Relaxed structures: WTiS2Se2

Hydrostatic pressure was applied to WTiS2Se2. The atoms and the lattice relaxed at each pressure.

WTiS2Se2 (P3m1), unstable to distortion according to a learned potential, relaxed in rev-vdW-DF2 (Quantum ESPRESSO):
{"group": "P3m1", "cell": {"a": 3.348, "c": 12.175}, "sites": [["S", "1b", "1/3", "2/3", 0.2521], ["S", "1c", "2/3", "1/3", 0.7479], ["Se", "1a", 0, 0, 0.4961], ["Se", "1a", 0, 0, 0.9908], ["Ti", "1b", "1/3", "2/3", 0.6324], ["W", "1c", "2/3", "1/3", 0.1307]]}

WTiS2Se2 (P3m1), unstable to distortion according to a learned potential, relaxed in r2SCAN+rVV10 (VASP):
{"group": "P3m1", "cell": {"a": 3.371, "c": 12.184}, "sites": [["S", "1b", "1/3", "2/3", 0.2491], ["S", "1c", "2/3", "1/3", 0.7459], ["Se", "1a", 0, 0, 0.4982], ["Se", "1a", 0, 0, 0.9942], ["Ti", "1b", "1/3", "2/3", 0.6319], ["W", "1c", "2/3", "1/3", 0.1306]]}

WTiS2Se2 (P3m1), unstable to distortion according to a learned potential, relaxed in vdW-DF-cx (SIESTA):
{"group": "P3m1", "cell": {"a": 3.341, "c": 11.981}, "sites": [["S", "1b", "1/3", "2/3", 0.2556], ["S", "1c", "2/3", "1/3", 0.7495], ["Se", "1a", 0, 0, 0.4923], ["Se", "1a", 0, 0, 0.9885], ["Ti", "1b", "1/3", "2/3", 0.6317], ["W", "1c", "2/3", "1/3", 0.1324]]}

WTiS2Se2 (P3m1), at 1.5 GPa, relaxed in rev-vdW-DF2 (Quantum ESPRESSO):
{"group": "P3m1", "cell": {"a": 3.326, "c": 11.928}, "sites": [["S", "1b", "1/3", "2/3", 0.2555], ["S", "1c", "2/3", "1/3", 0.7506], ["Se", "1a", 0, 0, 0.493], ["Se", "1a", 0, 0, 0.9878], ["Ti", "1b", "1/3", "2/3", 0.6322], ["W", "1c", "2/3", "1/3", 0.131]]}

WTiS2Se2 (P3m1), at 1.5 GPa, relaxed in vdW-DF-cx (SIESTA):
{"group": "P3m1", "cell": {"a": 3.321, "c": 11.785}, "sites": [["S", "1b", "1/3", "2/3", 0.2582], ["S", "1c", "2/3", "1/3", 0.7519], ["Se", "1a", 0, 0, 0.49], ["Se", "1a", 0, 0, 0.9857], ["Ti", "1b", "1/3", "2/3", 0.6318], ["W", "1c", "2/3", "1/3", 0.1324]]}

WTiS2Se2 (P3m1), at 3 GPa, relaxed in rev-vdW-DF2 (Quantum ESPRESSO):
{"group": "P3m1", "cell": {"a": 3.307, "c": 11.764}, "sites": [["S", "1b", "1/3", "2/3", 0.2579], ["S", "1c", "2/3", "1/3", 0.7525], ["Se", "1a", 0, 0, 0.4909], ["Se", "1a", 0, 0, 0.9856], ["Ti", "1b", "1/3", "2/3", 0.6321], ["W", "1c", "2/3", "1/3", 0.1311]]}

WTiS2Se2 (P3m1), at 3 GPa, relaxed in vdW-DF-cx (SIESTA):
{"group": "P3m1", "cell": {"a": 3.303, "c": 11.646}, "sites": [["S", "1b", "1/3", "2/3", 0.2602], ["S", "1c", "2/3", "1/3", 0.7536], ["Se", "1a", 0, 0, 0.4882], ["Se", "1a", 0, 0, 0.9838], ["Ti", "1b", "1/3", "2/3", 0.6318], ["W", "1c", "2/3", "1/3", 0.1325]]}

WTiS2Se2 (P3m1), at 6 GPa, relaxed in rev-vdW-DF2 (Quantum ESPRESSO):
{"group": "P3m1", "cell": {"a": 3.271, "c": 11.537}, "sites": [["S", "1b", "1/3", "2/3", 0.2613], ["S", "1c", "2/3", "1/3", 0.7553], ["Se", "1a", 0, 0, 0.4879], ["Se", "1a", 0, 0, 0.9822], ["Ti", "1b", "1/3", "2/3", 0.632], ["W", "1c", "2/3", "1/3", 0.1312]]}

WTiS2Se2 (P3m1), at 6 GPa, relaxed in r2SCAN+rVV10 (VASP):
{"group": "P3m1", "cell": {"a": 3.296, "c": 11.519}, "sites": [["S", "1b", "1/3", "2/3", 0.2585], ["S", "1c", "2/3", "1/3", 0.7536], ["Se", "1a", 0, 0, 0.4897], ["Se", "1a", 0, 0, 0.9853], ["Ti", "1b", "1/3", "2/3", 0.6317], ["W", "1c", "2/3", "1/3", 0.1312]]}

WTiS2Se2 (P3m1), at 6 GPa, relaxed in vdW-DF-cx (SIESTA):
{"group": "P3m1", "cell": {"a": 3.27, "c": 11.453}, "sites": [["S", "1b", "1/3", "2/3", 0.2632], ["S", "1c", "2/3", "1/3", 0.7561], ["Se", "1a", 0, 0, 0.4856], ["Se", "1a", 0, 0, 0.9808], ["Ti", "1b", "1/3", "2/3", 0.6318], ["W", "1c", "2/3", "1/3", 0.1325]]}
